Crystal record: Na2TaNbO6 (P4mm)

Na2TaNbO6 was derived from K2TaNbO6 (P4mm; itself made from KNbO3 by substitution) by replacing K by Na.

The geometry is from PBE (VASP, 520 eV cutoff) under symmetry constraints. Single-point runs followed with the hybrid PBE0@PBE (GPAW). Values from the machine-learned potential SevenNet-l3i5+D3(BJ) and r2SCAN (VASP) follow a separate relaxation.

A machine-learned potential finds that this structure, once disturbed, distorts and gains at least 15 meV per atom. The PBE0@PBE k-mesh misses a band edge, which was reached by a step of 0.27 eV along the PBE bands.

The crystal is tetragonal, P4mm (No. 99), with a = 3.959 Å, c = 8.087 Å. Its sites are O 2c (0, 1/2, 0.479), 1a (0, 0, 0.234), 2c (0, 1/2, 0.981), 1a (0, 0, 0.735); Na 1b (1/2, 1/2, 0.267), 1b (1/2, 1/2, 0.771); Nb 1a (0, 0, 0.003); Ta 1a (0, 0, 0.502).

At 0 K, PBE finds it unstable, with imaginary vibration at the zone centre (down to 111i cm⁻¹).

Property | PBE | PBE0@PBE | SevenNet-l3i5+D3(BJ) | r2SCAN
Band gap (eV) | 1.71 | 4.29 | n/a | 2.16
Formation energy (eV/atom) | −2.591 | n/a | −2.552 | −2.839
Volume per atom (Å³) | 12.68 | n/a | 12.64 | 12.38
Mean electronic permittivity | 5.19 | n/a | n/a | n/a
Highest TO phonon at Γ (cm⁻¹) | 871 | n/a | 875 | n/a

In PBE the gap is indirect; the valence edge is mainly O p; the conduction edge is mainly Nb d. Local-orbital PBE in the program CP2K has no result, as it failed a test of convergence.

Computing times, on virtual CPUs of a shared server
Method | k-points | One run
PBE (VASP) | 6×6×3 | not given
r2SCAN (VASP) | 6×6×3 | not given
PBE0@PBE (GPAW) | 3×3×2 | 80 s on 2 CPUs
SevenNet-l3i5+D3(BJ) | n/a | under 1 s on 1 CPU
One run is the wall time to compute the 10-atom cell from scratch, at fixed geometry with those k-points, plus any analysis of its bands, orbitals and charges, which differs between methods.